Relaxed structures: Tl2MnGeTe4

In Tl2MnGeTe4, one Ge atom in 4 was replaced by Al or Sn. All runs used one cell of 32 atoms, in which the atoms and the lattice relaxed.

Tl2MnGeTe4 (I-42m), spin-polarized, relaxed in PBEsol (GPAW):
{"group": "I-42m", "cell": {"a": 8.314, "c": 6.756}, "sites": [["Ge", "2a", 0, 0, 0], ["Mn", "2b", 0, 0, 0.5], ["Te", "8i", 0.175, 0.175, 0.2421], ["Tl", "4c", 0, 0.5, 0]]}

Al substituting for Ge in Tl2MnGeTe4 (I-42m), 1 in 4, spin-polarized, relaxed in PBEsol (GPAW):
{"group": "I-4m2", "cell": {"a": 11.65, "c": 13.587}, "sites": [["Al", "2a", 0, 0, 0], ["Ge", "2b", 0, 0, 0.5], ["Ge", "2c", 0, 0.5, 0.25], ["Ge", "2d", 0, 0.5, 0.75], ["Mn", "4e", 0, 0, 0.2432], ["Mn", "4f", 0, 0.5, 0.503], ["Te", "8i", 0, 0.1735, 0.6239], ["Te", "8i", 0, 0.1791, 0.1192], ["Te", "8i", 0, 0.3229, 0.8701], ["Te", "8i", 0, 0.3259, 0.3744], ["Tl", "8g", 0.2481, 0.2481, 0], ["Tl", "8h", 0.246, 0.254, 0.25]]}

Sn substituting for Ge in Tl2MnGeTe4 (I-42m), 1 in 4, spin-polarized, relaxed in PBEsol (GPAW):
{"group": "I-4m2", "cell": {"a": 11.78, "c": 13.572}, "sites": [["Ge", "2b", 0, 0, 0.5], ["Ge", "2c", 0, 0.5, 0.25], ["Ge", "2d", 0, 0.5, 0.75], ["Mn", "4e", 0, 0, 0.2507], ["Mn", "4f", 0, 0.5, 0.5008], ["Sn", "2a", 0, 0, 0], ["Te", "8i", 0, 0.1748, 0.6202], ["Te", "8i", 0, 0.1829, 0.1299], ["Te", "8i", 0, 0.3253, 0.8706], ["Te", "8i", 0, 0.3261, 0.372], ["Tl", "8g", 0.2497, 0.2497, 0.5], ["Tl", "8h", 0.2495, 0.2505, 0.75]]}
